Relaxed structures: HfTiSe4

Sheets with different numbers of (100) layers were taken from layered HfTiSe4, stacked as in the bulk. Indices refer to the conventional cell of the ordered crystal (C2/m). On the hexagonal axes of the simpler crystal in which Ti and Hf aren't told apart, (100) is of the type {0001}. Each sheet stands free in vacuum, and its atoms and in-plane lattice relaxed.

HfTiSe4 (C2/m), relaxed in PBE+D3(BJ) (VASP):
{"group": "C2/m", "cell": {"a": 24.676, "b": 3.602, "c": 6.235, "beta": 104.56}, "sites": [["Hf", "4i", 0.1246, 0, 0.1235], ["Se", "4i", 0.058, 0.5, 0.8811], ["Se", "4i", 0.0603, 0, 0.4039], ["Se", "4i", 0.1902, 0, 0.8478], ["Se", "4i", 0.1913, 0.5, 0.366], ["Ti", "4i", 0.1253, 0.5, 0.6246]]}

HfTiSe4 (C2/m), relaxed in r2SCAN+rVV10 (VASP):
{"group": "C2/m", "cell": {"a": 25.354, "b": 3.661, "c": 6.336, "beta": 104.42}, "sites": [["Hf", "4i", 0.1247, 0, 0.1239], ["Se", "4i", 0.0614, 0.5, 0.8855], ["Se", "4i", 0.0633, 0, 0.4063], ["Se", "4i", 0.1869, 0, 0.8449], ["Se", "4i", 0.188, 0.5, 0.3628], ["Ti", "4i", 0.1251, 0.5, 0.6245]]}

A sheet of HfTiSe4 (C2/m), 1 layer, relaxed in PBE+D3(BJ) (VASP):
6
Lattice="6.253 0 0 0 3.6118 0 0 0 16.1818" pbc="T T F"
Se 2.145 0 6.545
Se 5.154 1.806 6.501
Hf 0.002 0 8.098
Ti 3.129 1.806 8.098
Se 4.112 0 9.651
Se 1.104 1.806 9.695

A sheet of HfTiSe4 (C2/m), 2 layers, relaxed in PBE+D3(BJ) (VASP):
12
Lattice="6.2384 0 0 0 3.6038 0 0 0 22.1642" pbc="T T F"
Se 2.154 0 6.522
Se 5.136 1.802 6.466
Hf 0 0 8.052
Ti 3.113 1.802 8.098
Se 4.117 0 9.632
Se 1.095 1.802 9.658
Se 2.044 0 12.506
Se 5.26 1.802 12.532
Ti 0.026 0 14.066
Hf 3.139 1.802 14.113
Se 0.985 1.802 15.643
Se 4.241 0 15.698

A sheet of HfTiSe4 (C2/m), 2 layers, relaxed in r2SCAN+rVV10 (VASP):
12
Lattice="6.3366 0 0 0 3.6618 0 0 0 22.1642" pbc="T T F"
Se 5.224 1.831 6.45
Se 2.185 0 6.498
Hf 0.003 0 7.991
Ti 3.164 1.831 8.032
Se 4.183 0 9.532
Se 1.113 1.831 9.557
Se 2.075 0 12.607
Se 5.342 1.831 12.632
Ti 0.024 0 14.132
Hf 3.185 1.831 14.174
Se 4.301 0 15.714
Se 1.004 1.831 15.666
